Relaxed structures: VNb2TaO8

A uniaxial stress strained VNb2TaO8 along [100]. Positive strain is tensile. Indices refer to the conventional cell of the ordered crystal (P2/m). The atoms and the rest of the lattice relaxed, so that the only stress is the imposed one.

VNb2TaO8 (P2/m), -2% uniaxial strain along [100], spin-polarized, relaxed in PBE (VASP):
{"group": "P2/m", "cell": {"a": 4.746, "b": 2.974, "c": 9.816, "beta": 90.22}, "sites": [["Nb", "2m", 0.0112, 0, 0.7643], ["O", "2m", 0.2911, 0, 0.4025], ["O", "2m", 0.2945, 0, 0.9048], ["O", "2n", 0.2117, 0.5, 0.6493], ["O", "2n", 0.2198, 0.5, 0.148], ["Ta", "1h", 0.5, 0.5, 0.5], ["V", "1e", 0.5, 0.5, 0]]}

VNb2TaO8 (P2/m), -1% uniaxial strain along [100], spin-polarized, relaxed in PBE (VASP):
{"group": "P2/m", "cell": {"a": 4.794, "b": 3.004, "c": 9.738, "beta": 90.07}, "sites": [["Nb", "2m", 0.0141, 0, 0.765], ["O", "2m", 0.2956, 0, 0.9016], ["O", "2m", 0.2987, 0, 0.4018], ["O", "2n", 0.2056, 0.5, 0.647], ["O", "2n", 0.2118, 0.5, 0.1499], ["Ta", "1h", 0.5, 0.5, 0.5], ["V", "1e", 0.5, 0.5, 0]]}

VNb2TaO8 (P2/m), +1% uniaxial strain along [100], spin-polarized, relaxed in PBE (VASP):
{"group": "P2/m", "cell": {"a": 4.891, "b": 2.954, "c": 9.657, "beta": 90.19}, "sites": [["Nb", "2m", 0.0127, 0, 0.7646], ["O", "2m", 0.3001, 0, 0.3976], ["O", "2m", 0.3014, 0, 0.9008], ["O", "2n", 0.205, 0.5, 0.6452], ["O", "2n", 0.2108, 0.5, 0.143], ["Ta", "1h", 0.5, 0.5, 0.5], ["V", "1e", 0.5, 0.5, 0]]}

VNb2TaO8 (P2/m), +2% uniaxial strain along [100], spin-polarized, relaxed in PBE (VASP) (doubtful):
{"group": "P2/m", "cell": {"a": 4.939, "b": 2.948, "c": 9.595, "beta": 90.21}, "sites": [["Nb", "2m", 0.0126, 0, 0.7646], ["O", "2m", 0.3025, 0, 0.8996], ["O", "2m", 0.3029, 0, 0.396], ["O", "2n", 0.2029, 0.5, 0.6439], ["O", "2n", 0.2087, 0.5, 0.1417], ["Ta", "1h", 0.5, 0.5, 0.5], ["V", "1e", 0.5, 0.5, 0]]}

VNb2TaO8 (P2/m), +2% uniaxial strain along [100], other dimensions held, spin-polarized, relaxed in PBE (VASP):
{"group": "P2/m", "cell": {"a": 4.94, "b": 2.96, "c": 9.708, "beta": 90.22}, "sites": [["Nb", "2m", 0.017, 0, 0.7653], ["O", "2m", 0.2988, 0, 0.8991], ["O", "2m", 0.304, 0, 0.3988], ["O", "2n", 0.2037, 0.5, 0.644], ["O", "2n", 0.2059, 0.5, 0.1463], ["Ta", "1h", 0.5, 0.5, 0.5], ["V", "1e", 0.5, 0.5, 0]]}
